Relaxed structures: KH2N

In KH2N, a fraction x of the N atoms was replaced by P. Every composition used one cell of 8 atoms with 2 of these sites, and the atoms and the lattice relaxed.

KH2N (P21/m), relaxed in PBE (VASP):
{"group": "P2_1/m", "cell": {"a": 4.645, "b": 3.817, "c": 6.343, "beta": 96.74}, "sites": [["H", "4f", 0.3116, 0.5424, 0.8609], ["K", "2e", 0.2173, 0.75, 0.3124], ["N", "2e", 0.2803, 0.75, 0.7565]]}

K2H4PN (Pm), relaxed in r2SCAN (GPAW):
{"group": "Pm", "cell": {"a": 5.583, "b": 4.272, "c": 6.098, "beta": 96.12}, "sites": [["H", "2c", 0.3327, 0.3163, 0.809], ["H", "2c", 0.636, 0.2409, 0.1175], ["K", "1a", 0.9196, 0, 0.7818], ["K", "1b", 0.2189, 0.5, 0.302], ["N", "1b", 0.2137, 0.5, 0.7914], ["P", "1a", 0.7106, 0, 0.2717]]}

KH2P (P21/m), relaxed in r2SCAN (GPAW):
{"group": "P2_1/m", "cell": {"a": 5.362, "b": 4.34, "c": 6.981, "beta": 94.24}, "sites": [["H", "4f", 0.2811, 0.5122, 0.8829], ["K", "2e", 0.2483, 0.75, 0.2652], ["P", "2e", 0.2461, 0.75, 0.742]]}
